HfTa2MoC4 (Pmm2)

This crystal was derived from ZrTa2NbC4 (Pmm2; itself made from TaC by substitution) by replacing Zr by Hf, then replacing Nb by Mo.

We optimised the atoms and lattice with plane-wave r2SCAN in VASP, keeping the symmetry. For comparison we relaxed it with PBEsol (VASP) and the machine-learned potential PET-OMAD-S.

Computing times, on virtual CPUs of a shared Intel Xeon server
Method | k-points | One run
r2SCAN (VASP) | 13×9×6 | not given
r2SCAN (GPAW) | 13×9×6 | 3.4 min on 8 CPUs
PBEsol (VASP) | 13×9×6 | not given
MS2 (VASP) | 13×9×6 | not given
PET-OMAD-S | n/a | under 1 s on 1 CPU
One run is the wall time to compute the 8-atom cell from scratch, at fixed geometry with those k-points, plus any analysis of its bands, orbitals and charges, which differs between methods.

A machine-learned potential finds that this structure, once disturbed, distorts and gains at least 6 meV per atom. The formation energy's elemental references include diamond-cubic C. The density of states is a broadened average over interpolated bands, and can be 20% or more from the value at the Fermi level itself.

The crystal is orthorhombic (Pmm2). Its primitive cell in POSCAR format:
HfTa2MoC4
1.0
3.1641 0 0
0 4.4817 0
0 0 6.3438
C Hf Mo Ta
4 1 1 2
Direct
0 0.5 0.5064
0.5 0 0.2442
0 0.5 0.9967
0.5 0 0.7556
0 0 0.4953
0.5 0.5 0.2447
0 0 0.005
0.5 0.5 0.752

Property | r2SCAN | PBEsol | PET-OMAD-S
Formation energy (eV/atom) | −0.645 | −0.585 | −0.588
Volume per atom (Å³) | 11.25 | 11.03 | 11.04
Bulk modulus (GPa) | n/a | n/a | 288
Density of states at E_F (states/eV per atom) | 0.33 | 0.35 | n/a

It has no band gap in r2SCAN, and the states at the Fermi level are mainly Mo d and Ta d.

At 0 K, PET-OMAD-S finds it unstable, with imaginary vibration in a supercell of 32 atoms (down to 184i cm⁻¹).